Relaxed structures: NbWO4

In NbWO4, every O atom was replaced by S or Se. Each began in the structure of NbWO4, and the atoms and the lattice relaxed within its symmetry.

NbWS4 (Cmmm), unstable to distortion according to a learned potential, relaxed in PBEsol (Quantum ESPRESSO):
{"group": "Cmmm", "cell": {"a": 8.338, "b": 8.41, "c": 3.223}, "sites": [["Nb", "2a", 0, 0, 0], ["S", "4h", 0.2152, 0, 0.5], ["S", "4i", 0, 0.2931, 0], ["W", "2c", 0, 0.5, 0.5]]}
